Crystal record: CdIr2Sn2 (P-3m1)

This crystal was derived from MgIr2Sn2 (P-3m1) by replacing Mg by Cd.

Method
The geometry is from r2SCAN (our DFT code, 500 eV cutoff) under symmetry constraints. Single-point runs followed with LDA+SOC (VASP). Values from the hybrid HSE06 (our DFT code) and PBEsol (our DFT code) follow a separate relaxation.

Computing times, on virtual CPUs of a shared AMD EPYC server
Method | k-points | One run
r2SCAN (our DFT code) | 11×11×8 | 60 s on 1 CPU
r2SCAN (VASP) | 11×11×8 | not given
PBEsol (our DFT code) | 11×11×8 | 40 s on 1 CPU
LDA+SOC (VASP) | 11×11×8 | not given
MS0 (VASP) | 11×11×8 | not given
r2SCAN+D3(BJ)-ATM (our DFT code) | 11×11×8 | 33 s on 1 CPU
HISS (our DFT code) | 9×9×7 | 33 s on 8 CPUs
HSE06 (our DFT code) | 9×9×7 | 31 s on 8 CPUs
One run is the wall time to compute the 5-atom cell from scratch, at fixed geometry with those k-points, plus any analysis of its bands, orbitals and charges, which differs between methods.

HSE06 tends to make a metal's bands too wide and its moments too large, so a GGA is often nearer to measurement. The density of states is a broadened average over interpolated bands, and can be 20% or more from the value at the Fermi level itself.

Structure
The crystal is trigonal (P-3m1). Its primitive cell in extended XYZ format, in Å:
5
Lattice="0 -3.9106 2.2578 0 3.9106 2.2578 -5.4905 0 0" pbc="T T T"
Cd 0 0 0
Sn -3.658 1.304 2.258
Sn -1.832 -1.304 2.258
Ir -0.999 1.304 2.258
Ir -4.491 -1.304 2.258

Properties
Property | r2SCAN | HSE06 | PBEsol | LDA+SOC
Formation energy (eV/atom) | −0.149 | −0.217 | −0.124 | n/a
Volume per atom (Å³) | 19.39 | 19.25 | 19.14 | n/a
Bulk modulus (GPa) | n/a | 151 | 149 | n/a
Density of states at E_F (states/eV per atom) | 0.37 | 0.31 | 0.43 | 0.46
Shear modulus (GPa) | n/a | 56 | 51 | n/a
Debye temperature from elasticity (K) | n/a | 263 | 250 | n/a
Highest phonon at Γ (cm⁻¹) | 190 | 196 | 193 | n/a

It has no band gap in r2SCAN. It has none in HISS or HSE06 either. Local-orbital PBEsol in the program CP2K disagrees on the formation energy, giving 0.055 eV/atom.

Stability
At 0 K, r2SCAN finds no imaginary vibration at the zone centre.